Relaxed structures: IrRhCo2

In IrRhCo2, one Rh atom in 9 was replaced by Fe or Ni. All runs used one cell of 36 atoms, in which the atoms and the lattice relaxed.

IrRhCo2 (I-4m2), spin-polarized, relaxed in PBEsol:
{"group": "I-4m2", "cell": {"a": 3.61, "c": 7.383}, "sites": [["Co", "2a", 0, 0, 0], ["Co", "2d", 0, 0.5, 0.75], ["Ir", "2c", 0, 0.5, 0.25], ["Rh", "2b", 0, 0, 0.5]]}

Fe substituting for Rh in IrRhCo2 (I-4m2), 1 in 9, spin-polarized, relaxed in PBEsol (doubtful):
{"group": "I-4m2", "cell": {"a": 10.815, "c": 7.357}, "sites": [["Co", "2a", 0, 0, 0], ["Co", "2d", 0, 0.5, 0.75], ["Co", "8g", 0.1658, 0.1658, 0.5], ["Co", "8h", 0.1668, 0.3332, 0.25], ["Co", "8i", 0, 0.1665, 0.7476], ["Co", "8i", 0, 0.3328, 0.0005], ["Fe", "2b", 0, 0, 0.5], ["Ir", "2c", 0, 0.5, 0.25], ["Ir", "8h", 0.1669, 0.3331, 0.75], ["Ir", "8i", 0, 0.1623, 0.2552], ["Rh", "8g", 0.1664, 0.1664, 0], ["Rh", "8i", 0, 0.3332, 0.4996]]}

Fe substituting for Rh in IrRhCo2 (I-4m2), 1 in 9, spin-polarized, relaxed in r2SCAN (doubtful):
{"group": "I-4m2", "cell": {"a": 11.056, "c": 7.484}, "sites": [["Co", "2a", 0, 0, 0], ["Co", "2d", 0, 0.5, 0.75], ["Co", "8g", 0.1669, 0.1669, 0.5], ["Co", "8h", 0.1667, 0.3333, 0.25], ["Co", "8i", 0, 0.166, 0.747], ["Co", "8i", 0, 0.3333, 0.9995], ["Fe", "2b", 0, 0, 0.5], ["Ir", "2c", 0, 0.5, 0.25], ["Ir", "8h", 0.1668, 0.3332, 0.75], ["Ir", "8i", 0, 0.1647, 0.2542], ["Rh", "8g", 0.1665, 0.1665, 0], ["Rh", "8i", 0, 0.3326, 0.5008]]}

Ni substituting for Rh in IrRhCo2 (I-4m2), 1 in 9, spin-polarized, relaxed in PBEsol:
{"group": "I-4m2", "cell": {"a": 10.817, "c": 7.356}, "sites": [["Co", "2a", 0, 0, 0], ["Co", "2d", 0, 0.5, 0.75], ["Co", "8g", 0.1655, 0.1655, 0.5], ["Co", "8h", 0.167, 0.333, 0.25], ["Co", "8i", 0, 0.1653, 0.7467], ["Co", "8i", 0, 0.3321, 0.0009], ["Ir", "2c", 0, 0.5, 0.25], ["Ir", "8h", 0.1666, 0.3334, 0.75], ["Ir", "8i", 0, 0.1646, 0.253], ["Ni", "2b", 0, 0, 0.5], ["Rh", "8g", 0.1665, 0.1665, 0], ["Rh", "8i", 0, 0.3333, 0.4996]]}

Ni substituting for Rh in IrRhCo2 (I-4m2), 1 in 9, spin-polarized, relaxed in r2SCAN (doubtful):
{"group": "I-4m2", "cell": {"a": 11.064, "c": 7.368}, "sites": [["Co", "2a", 0, 0, 0], ["Co", "2d", 0, 0.5, 0.75], ["Co", "8g", 0.1651, 0.1651, 0.5], ["Co", "8h", 0.1668, 0.3332, 0.25], ["Co", "8i", 0, 0.1647, 0.7456], ["Co", "8i", 0, 0.3326, 0.0006], ["Ir", "2c", 0, 0.5, 0.25], ["Ir", "8h", 0.167, 0.333, 0.75], ["Ir", "8i", 0, 0.1647, 0.2542], ["Ni", "2b", 0, 0, 0.5], ["Rh", "8g", 0.1659, 0.1659, 0], ["Rh", "8i", 0, 0.3341, 0.5003]]}
